Relaxed structures: ScPS4

In ScPS4, a fraction x of the P atoms was replaced by As. Every composition used one cell of 12 atoms with 2 of these sites, and the atoms and the lattice relaxed.

ScPS4 (P-1), relaxed in HSE06+D3 (VASP):
{"group": "P-1", "cell": {"a": 6.204, "b": 6.468, "c": 6.821, "alpha": 86.44, "beta": 88.83, "gamma": 81.16}, "sites": [["P", "2i", 0.3097, 0.764, 0.8141], ["S", "2i", 0.0833, 0.0239, 0.7502], ["S", "2i", 0.1188, 0.5369, 0.7916], ["S", "2i", 0.4034, 0.7862, 0.0966], ["S", "2i", 0.424, 0.2656, 0.3568], ["Sc", "2i", 0.2057, 0.196, 0.063]]}

ScPS4 (P-1), relaxed in vdW-DF2 (VASP):
{"group": "P-1", "cell": {"a": 6.406, "b": 6.664, "c": 6.816, "alpha": 86.14, "beta": 88.59, "gamma": 80.88}, "sites": [["P", "2i", 0.3101, 0.7647, 0.8093], ["S", "2i", 0.0856, 0.0265, 0.7467], ["S", "2i", 0.1187, 0.5407, 0.7868], ["S", "2i", 0.4053, 0.7854, 0.0987], ["S", "2i", 0.4233, 0.2658, 0.3645], ["Sc", "2i", 0.2061, 0.1947, 0.0676]]}

Sc2AsPS8 (P1), relaxed in HSE06+D3 (VASP):
12
Lattice="1.0246 -6.2183 -0.0199 6.5394 -0.0789 -0.039 0.5152 -0.0677 6.8036" pbc="T T T"
Sc 1.504 -1.286 0.438
S 5.662 -2.64 0.703
P 2.326 -4.306 1.228
S 3.981 -5.497 1.352
S 7.435 -5.788 1.641
S 2.37 -2.684 2.394
S 5.736 -3.826 4.282
S 0.693 -0.474 5.108
S 3.998 -0.796 5.389
As 5.736 -2.074 5.477
S 2.464 -3.746 6.122
Sc 6.571 -5.072 6.335

Sc2AsPS8 (P1), relaxed in rev-vdW-DF2 (VASP):
12
Lattice="1.0286 -6.2257 -0.021 6.5031 -0.0891 0.0477 0.6008 -0.0526 6.5682" pbc="T T T"
Sc 1.5 -1.285 0.454
S 5.615 -2.657 0.797
P 2.32 -4.316 1.26
S 3.988 -5.534 1.433
S 7.363 -5.831 1.727
S 2.365 -2.67 2.436
S 5.797 -3.859 4.085
S 0.82 -0.415 4.88
S 4.035 -0.757 5.153
As 5.797 -2.069 5.29
S 2.576 -3.735 5.885
Sc 6.62 -5.076 6.17

Sc2AsPS8 (P1), relaxed in vdW-DF2 (VASP):
12
Lattice="1.0844 -6.4259 -0.0186 6.7423 -0.111 -0.0162 0.5552 -0.0698 6.7989" pbc="T T T"
Sc 1.549 -1.335 0.47
S 5.86 -2.77 0.743
P 2.416 -4.457 1.27
S 4.102 -5.697 1.401
S 7.67 -6.001 1.689
S 2.465 -2.778 2.449
S 5.945 -4.007 4.236
S 0.766 -0.48 5.079
As 5.942 -2.169 5.443
S 4.155 -0.818 5.37
S 2.591 -3.865 6.111
Sc 6.83 -5.262 6.323

ScAsS4 (P-1), relaxed in HSE06+D3 (VASP):
{"group": "P-1", "cell": {"a": 6.391, "b": 6.591, "c": 6.824, "alpha": 85.47, "beta": 89.06, "gamma": 78.97}, "sites": [["As", "2i", 0.3168, 0.7667, 0.8114], ["S", "2i", 0.068, 0.0396, 0.7507], ["S", "2i", 0.1161, 0.5384, 0.798], ["S", "2i", 0.4019, 0.2688, 0.3627], ["S", "2i", 0.4193, 0.7916, 0.1093], ["Sc", "2i", 0.2031, 0.191, 0.0646]]}

ScAsS4 (P-1), relaxed in rev-vdW-DF2 (VASP):
{"group": "P-1", "cell": {"a": 6.406, "b": 6.558, "c": 6.579, "alpha": 83.3, "beta": 89.02, "gamma": 78.61}, "sites": [["As", "2i", 0.3162, 0.7721, 0.8011], ["S", "2i", 0.0587, 0.0542, 0.7408], ["S", "2i", 0.1106, 0.5413, 0.7829], ["S", "2i", 0.3957, 0.2631, 0.3794], ["S", "2i", 0.4209, 0.7849, 0.1177], ["Sc", "2i", 0.2019, 0.1903, 0.0662]]}

ScAsS4 (P-1), relaxed in vdW-DF2 (VASP):
{"group": "P-1", "cell": {"a": 6.619, "b": 6.802, "c": 6.821, "alpha": 84.59, "beta": 89.02, "gamma": 78.36}, "sites": [["As", "2i", 0.3174, 0.768, 0.8037], ["S", "2i", 0.0653, 0.0466, 0.7463], ["S", "2i", 0.1126, 0.5426, 0.793], ["S", "2i", 0.3959, 0.2686, 0.3711], ["S", "2i", 0.4219, 0.7905, 0.1126], ["Sc", "2i", 0.2028, 0.1887, 0.0675]]}
